Ga5AgSeS7 (R3m)

Ga5AgSeS7 was derived from Sc5AgS8 (F-43m) by replacing 12.5% of the S by Se in an ordered pattern, then replacing Sc by Ga.

Structure relaxed by HSE06 in the program VASP. Relaxed separately: r2SCAN (VASP), the machine-learned potential PET-OMat-S and PBEsol (VASP).

Computing times, on virtual CPUs of a shared Intel Xeon server
Method | k-points | One run
HSE06 (VASP) | 2×2×2 | 7.2 min on 8 CPUs
PBEsol (VASP) | 5×5×5 | 4.2 min on 1 CPU
r2SCAN (VASP) | 5×5×5 | 5.1 min on 2 CPUs
mTASK (VASP) | 5×5×5 | 19 min on 2 CPUs
PET-OMat-S | n/a | under 1 s on 1 CPU
One run is the wall time to compute the 14-atom cell from scratch, at fixed geometry with those k-points, plus any analysis of its bands, orbitals and charges, which differs between methods. Semilocal runs correct the energies, forces and stresses of HSE06 (VASP) for a coarse k-mesh, and a single run's time leaves them out.

A machine-learned potential finds that this structure, once disturbed, distorts and gains at least 16 meV per atom. The formation energy's elemental references include the S8 molecule. The HSE06 k-mesh is coarse, which can put its gap about 0.05 eV off.

The crystal is trigonal (R3m). Its primitive cell in extended XYZ format, in Å:
14
Lattice="7.2923 0 0 3.6462 6.3358 -0.0072 3.6462 2.1051 5.9542" pbc="T T T"
Se 7.292 2.228 3.678
S 7.292 4.218 0.895
S 8.99 5.198 3.668
S 5.594 5.198 3.668
S 3.646 4.051 0.8
S 3.646 2.118 3.511
S 1.991 1.163 0.808
S 5.302 1.163 0.808
Ga 10.938 6.231 4.496
Ga 7.292 6.484 2.173
Ga 7.292 4.238 5.35
Ga 5.347 3.114 2.173
Ga 9.238 3.114 2.173
Ag 10.938 2.122 5.948

Property | Method and value
Band gap (eV) | HSE06 gives 1.09, r2SCAN gives 0.46, PBEsol gives 0.05
Formation energy (eV/atom) | HSE06 gives −0.589, r2SCAN gives −0.632, PET-OMat-S gives −0.495, PBEsol gives −0.547
Volume per atom (Å³) | HSE06 gives 19.66, r2SCAN gives 19.64, PET-OMat-S gives 20.32, PBEsol gives 19.33

In HSE06 the gap is indirect; the conduction edge is mainly Ga s and S s.

At 0 K, PET-OMat-S finds almost no stiffness against one strain.